Relaxed structures: K2LiBi

In K2LiBi, every Bi atom was replaced by P, As or Sb. Each began in the structure of K2LiBi, and the atoms and the lattice relaxed within its symmetry.

K2LiBi (Cmcm), relaxed in optB86b-vdW (VASP):
{"group": "Cmcm", "cell": {"a": 10.618, "b": 8.703, "c": 6.319}, "sites": [["Bi", "4c", 0, 0.2579, 0.75], ["K", "8g", 0.1702, 0.3646, 0.25], ["Li", "4a", 0, 0, 0]]}

K2LiBi (Cmcm), relaxed in optPBE-vdW (VASP):
{"group": "Cmcm", "cell": {"a": 10.729, "b": 8.77, "c": 6.383}, "sites": [["Bi", "4c", 0, 0.256, 0.75], ["K", "8g", 0.1702, 0.3641, 0.25], ["Li", "4a", 0, 0, 0]]}

K2LiBi (Cmcm), relaxed in r2SCAN (GPAW):
{"group": "Cmcm", "cell": {"a": 10.693, "b": 8.771, "c": 6.371}, "sites": [["Bi", "4c", 0, 0.2551, 0.75], ["K", "8g", 0.1689, 0.365, 0.25], ["Li", "4a", 0, 0, 0]]}

K2LiBi (Cmcm), relaxed in WC (SIESTA):
{"group": "Cmcm", "cell": {"a": 10.621, "b": 8.728, "c": 6.34}, "sites": [["Bi", "4c", 0, 0.2614, 0.75], ["K", "8g", 0.1709, 0.3633, 0.25], ["Li", "4a", 0, 0, 0]]}

K2LiP (Cmcm), relaxed in PBEsol (GPAW):
{"group": "Cmcm", "cell": {"a": 9.789, "b": 7.861, "c": 5.793}, "sites": [["K", "8g", 0.1678, 0.3672, 0.25], ["Li", "4a", 0, 0, 0], ["P", "4c", 0, 0.2444, 0.75]]}

K2LiP (Cmcm), relaxed in r2SCAN (GPAW):
{"group": "Cmcm", "cell": {"a": 9.862, "b": 7.901, "c": 5.837}, "sites": [["K", "8g", 0.1667, 0.3682, 0.25], ["Li", "4a", 0, 0, 0], ["P", "4c", 0, 0.2411, 0.75]]}

K2LiP (Cmcm), relaxed in HSE06 (VASP):
{"group": "Cmcm", "cell": {"a": 9.895, "b": 7.89, "c": 5.854}, "sites": [["K", "8g", 0.1674, 0.3669, 0.25], ["Li", "4a", 0, 0, 0], ["P", "4c", 0, 0.2396, 0.75]]}

K2LiP (Cmcm), relaxed in WC (SIESTA):
{"group": "Cmcm", "cell": {"a": 9.8, "b": 7.912, "c": 5.798}, "sites": [["K", "8g", 0.1685, 0.3669, 0.25], ["Li", "4a", 0, 0, 0], ["P", "4c", 0, 0.2462, 0.75]]}

K2LiAs (Cmcm), relaxed in PBEsol (GPAW):
{"group": "Cmcm", "cell": {"a": 9.985, "b": 8.052, "c": 5.923}, "sites": [["As", "4c", 0, 0.2481, 0.75], ["K", "8g", 0.1683, 0.3665, 0.25], ["Li", "4a", 0, 0, 0]]}

K2LiAs (Cmcm), relaxed in HSE06 (VASP):
{"group": "Cmcm", "cell": {"a": 10.093, "b": 8.092, "c": 5.982}, "sites": [["As", "4c", 0, 0.2433, 0.75], ["K", "8g", 0.1679, 0.3664, 0.25], ["Li", "4a", 0, 0, 0]]}

K2LiAs (Cmcm), relaxed in WC (SIESTA):
{"group": "Cmcm", "cell": {"a": 9.994, "b": 8.104, "c": 5.932}, "sites": [["As", "4c", 0, 0.2503, 0.75], ["K", "8g", 0.169, 0.3664, 0.25], ["Li", "4a", 0, 0, 0]]}

K2LiSb (Cmcm), relaxed in PBEsol (GPAW):
{"group": "Cmcm", "cell": {"a": 10.42, "b": 8.549, "c": 6.194}, "sites": [["K", "8g", 0.1692, 0.3653, 0.25], ["Li", "4a", 0, 0, 0], ["Sb", "4c", 0, 0.2553, 0.75]]}

K2LiSb (Cmcm), relaxed in optB86b-vdW (VASP):
{"group": "Cmcm", "cell": {"a": 10.462, "b": 8.576, "c": 6.217}, "sites": [["K", "8g", 0.1693, 0.3659, 0.25], ["Li", "4a", 0, 0, 0], ["Sb", "4c", 0, 0.2545, 0.75]]}

K2LiSb (Cmcm), relaxed in optPBE-vdW (VASP):
{"group": "Cmcm", "cell": {"a": 10.566, "b": 8.636, "c": 6.278}, "sites": [["K", "8g", 0.1693, 0.3654, 0.25], ["Li", "4a", 0, 0, 0], ["Sb", "4c", 0, 0.2525, 0.75]]}

K2LiSb (Cmcm), relaxed in r2SCAN (GPAW):
{"group": "Cmcm", "cell": {"a": 10.513, "b": 8.625, "c": 6.255}, "sites": [["K", "8g", 0.168, 0.3663, 0.25], ["Li", "4a", 0, 0, 0], ["Sb", "4c", 0, 0.2518, 0.75]]}

K2LiSb (Cmcm), relaxed in WC (SIESTA):
{"group": "Cmcm", "cell": {"a": 10.454, "b": 8.599, "c": 6.226}, "sites": [["K", "8g", 0.1699, 0.3647, 0.25], ["Li", "4a", 0, 0, 0], ["Sb", "4c", 0, 0.2576, 0.75]]}
